Relaxed structures: Ti4C2SbP

In Ti4C2SbP, one Sb atom in 4 was replaced by Ge, Sn or Pb. All runs used one cell of 32 atoms, in which the atoms and the lattice relaxed.

Ge substituting for Sb in Ti4C2SbP (P-6m2), 1 in 4, relaxed in r2SCAN:
{"group": "P-6m2", "cell": {"a": 6.374, "c": 12.306}, "sites": [["C", "2i", "2/3", "1/3", 0.2665], ["C", "6n", 0.1668, 0.3337, 0.2676], ["Ge", "1c", "1/3", "2/3", 0], ["P", "1b", 0, 0, 0.5], ["P", "3k", 0.5002, 0.0003, 0.5], ["Sb", "3j", 0.3328, 0.1664, 0], ["Ti", "2g", 0, 0, 0.1794], ["Ti", "2h", "1/3", "2/3", 0.3632], ["Ti", "6n", 0.0038, 0.5019, 0.1775], ["Ti", "6n", 0.3341, 0.1671, 0.3628]]}

Ge substituting for Sb in Ti4C2SbP (P-6m2), 1 in 4, relaxed in PBEsol:
{"group": "P-6m2", "cell": {"a": 6.296, "c": 12.279}, "sites": [["C", "2i", "2/3", "1/3", 0.2663], ["C", "6n", 0.1668, 0.3336, 0.2674], ["Ge", "1c", "1/3", "2/3", 0], ["P", "1b", 0, 0, 0.5], ["P", "3k", 0.5002, 0.0003, 0.5], ["Sb", "3j", 0.3329, 0.1664, 0], ["Ti", "2g", 0, 0, 0.1788], ["Ti", "2h", "1/3", "2/3", 0.3622], ["Ti", "6n", 0.0036, 0.5018, 0.1769], ["Ti", "6n", 0.3341, 0.1671, 0.3618]]}

Ge substituting for Sb in Ti4C2SbP (P-6m2), 1 in 4, relaxed in r2SCAN+SOC:
{"group": "P-6m2", "cell": {"a": 6.374, "c": 12.303}, "sites": [["C", "2i", "2/3", "1/3", 0.2665], ["C", "6n", 0.1668, 0.3337, 0.2676], ["Ge", "1c", "1/3", "2/3", 0], ["P", "1b", 0, 0, 0.5], ["P", "3k", 0.5001, 0.0003, 0.5], ["Sb", "3j", 0.3328, 0.1664, 0], ["Ti", "2g", 0, 0, 0.1794], ["Ti", "2h", "1/3", "2/3", 0.3632], ["Ti", "6n", 0.0038, 0.5019, 0.1774], ["Ti", "6n", 0.3341, 0.1671, 0.3628]]}

Sn substituting for Sb in Ti4C2SbP (P-6m2), 1 in 4, relaxed in r2SCAN:
{"group": "P-6m2", "cell": {"a": 6.397, "c": 12.394}, "sites": [["C", "2i", "2/3", "1/3", 0.2698], ["C", "6n", 0.1665, 0.3329, 0.2693], ["P", "1b", 0, 0, 0.5], ["P", "3k", 0.0007, 0.5003, 0.5], ["Sb", "3j", 0.3338, 0.1669, 0], ["Sn", "1c", "1/3", "2/3", 0], ["Ti", "2g", 0, 0, 0.1812], ["Ti", "2h", "1/3", "2/3", 0.364], ["Ti", "6n", 0.3334, 0.1667, 0.3643], ["Ti", "6n", 0.5001, 0.0003, 0.1815]]}

Sn substituting for Sb in Ti4C2SbP (P-6m2), 1 in 4, relaxed in PBEsol:
{"group": "P-6m2", "cell": {"a": 6.324, "c": 12.341}, "sites": [["C", "2i", "2/3", "1/3", 0.2694], ["C", "6n", 0.1665, 0.333, 0.2689], ["P", "1b", 0, 0, 0.5], ["P", "3k", 0.0006, 0.5003, 0.5], ["Sb", "3j", 0.3339, 0.167, 0], ["Sn", "1c", "1/3", "2/3", 0], ["Ti", "2g", 0, 0, 0.1803], ["Ti", "2h", "1/3", "2/3", 0.363], ["Ti", "6n", 0.3334, 0.1667, 0.3633], ["Ti", "6n", 0.5002, 0.0003, 0.1807]]}

Sn substituting for Sb in Ti4C2SbP (P-6m2), 1 in 4, relaxed in r2SCAN+SOC:
{"group": "P-6m2", "cell": {"a": 6.398, "c": 12.39}, "sites": [["C", "2i", "2/3", "1/3", 0.2697], ["C", "6n", 0.1665, 0.3329, 0.2693], ["P", "1b", 0, 0, 0.5], ["P", "3k", 0.0006, 0.5003, 0.5], ["Sb", "3j", 0.3338, 0.1669, 0], ["Sn", "1c", "1/3", "2/3", 0], ["Ti", "2g", 0, 0, 0.1812], ["Ti", "2h", "1/3", "2/3", 0.364], ["Ti", "6n", 0.3334, 0.1667, 0.3643], ["Ti", "6n", 0.5001, 0.0003, 0.1815]]}

Pb substituting for Sb in Ti4C2SbP (P-6m2), 1 in 4, relaxed in r2SCAN:
{"group": "P-6m2", "cell": {"a": 6.412, "c": 12.416}, "sites": [["C", "2i", "2/3", "1/3", 0.2709], ["C", "6n", 0.1665, 0.3329, 0.2697], ["P", "1b", 0, 0, 0.5], ["P", "3k", 0.0009, 0.5004, 0.5], ["Pb", "1c", "1/3", "2/3", 0], ["Sb", "3j", 0.3346, 0.1673, 0], ["Ti", "2g", 0, 0, 0.1817], ["Ti", "2h", "1/3", "2/3", 0.3643], ["Ti", "6n", 0.3331, 0.1666, 0.3648], ["Ti", "6n", 0.501, 0.0021, 0.1832]]}

Pb substituting for Sb in Ti4C2SbP (P-6m2), 1 in 4, relaxed in PBEsol:
{"group": "P-6m2", "cell": {"a": 6.337, "c": 12.371}, "sites": [["C", "2i", "2/3", "1/3", 0.2708], ["C", "6n", 0.1665, 0.3329, 0.2695], ["P", "1b", 0, 0, 0.5], ["P", "3k", 0.0009, 0.5004, 0.5], ["Pb", "1c", "1/3", "2/3", 0], ["Sb", "3j", 0.3347, 0.1673, 0], ["Ti", "2g", 0, 0, 0.181], ["Ti", "2h", "1/3", "2/3", 0.3634], ["Ti", "6n", 0.333, 0.1665, 0.3639], ["Ti", "6n", 0.501, 0.0021, 0.1825]]}

Pb substituting for Sb in Ti4C2SbP (P-6m2), 1 in 4, relaxed in r2SCAN+SOC:
{"group": "P-6m2", "cell": {"a": 6.412, "c": 12.405}, "sites": [["C", "2i", "2/3", "1/3", 0.2706], ["C", "6n", 0.1665, 0.333, 0.2695], ["P", "1b", 0, 0, 0.5], ["P", "3k", 0.0008, 0.5004, 0.5], ["Pb", "1c", "1/3", "2/3", 0], ["Sb", "3j", 0.3346, 0.1673, 0], ["Ti", "2g", 0, 0, 0.1816], ["Ti", "2h", "1/3", "2/3", 0.3643], ["Ti", "6n", 0.3331, 0.1666, 0.3647], ["Ti", "6n", 0.5009, 0.0018, 0.1829]]}
